Crystal record: LaLu3Al4O12 (Im-3m)

LaLu3Al4O12 was modelled from LaAlO3 (Pm-3m) by replacing 75% of the La by Lu in an ordered pattern.

We optimised the atoms and lattice with plane-wave HSE06 in our DFT code, keeping the symmetry. We then ran r2SCAN+rVV10 (VASP) on the result. For comparison we relaxed it with r2SCAN (our DFT code) and the machine-learned potential MACE-MPA-0.

Computing times, on virtual CPUs of a shared AMD EPYC server
Method | k-points | One run
HSE06 (our DFT code) | 4×4×4 | 70 s on 2 CPUs
r2SCAN (our DFT code) | 4×4×4 | 24 s on 1 CPU
r2SCAN+rVV10 (VASP) | 4×4×4 | not given
MS1 (VASP) | 4×4×4 | not given
HISS (our DFT code) | 3×3×3 | 48 s on 2 CPUs
HSE06+BSE (VASP) | 4×4×4 | not given
MACE-MPA-0 | n/a | under 1 s on 1 CPU
One run is the wall time to compute the 20-atom cell from scratch, at fixed geometry with those k-points, plus any analysis of its bands, orbitals and charges, which differs between methods. Semilocal runs correct the energies, forces and stresses of HISS (our DFT code) for a coarse k-mesh, and a single run's time leaves them out. The time of a method with +BSE in its name includes its semilocal bands and screening, but not the run whose gap it borrows.

A machine-learned potential finds that this structure, once disturbed, distorts and gains at least 158 meV per atom.

Band gap (eV): HSE06 gives 4.72, r2SCAN gives 3.73, r2SCAN+rVV10 gives 3.70
Formation energy (eV/atom): HSE06 gives −3.281, r2SCAN gives −3.449, MACE-MPA-0 gives −3.331
Volume per atom (Å³): HSE06 gives 10.01, r2SCAN gives 10.04, MACE-MPA-0 gives 10.12
Harmonic-mean electron mass (m_e): HSE06 gives 0.448, r2SCAN gives 0.489
Harmonic-mean hole mass (m_e): HSE06 gives 0.75, r2SCAN gives 0.79

In HSE06 the gap is indirect. Excitons were added by the Bethe-Salpeter equation (HSE06+BSE, in VASP), on PBEsol bands moved rigidly to the gap of HSE06. The equation's k-mesh and limited bands can put its refractive index 5% off, or 10% near the absorption edge. HSE06's gap is often 1 to 3 eV too narrow in a wide-gap crystal, and about 1 eV in a thin film, which puts the excitons too low by as much, and an index up to 15% too high. In HSE06+BSE, the mean refractive index at 589 nm is 2.16.

At 0 K, PBEsol in our DFT code finds it unstable, with imaginary vibration at the zone centre (down to 281i cm⁻¹).

Cubic, Im-3m (No. 229), with a = 7.372 Å
O 24h (0, 0.253, 0.253)
Al 8c (1/4, 1/4, 1/4)
Lu 6b (0, 0, 1/2)
La 2a (0, 0, 0)

Al has 6 O at 1.84 Å.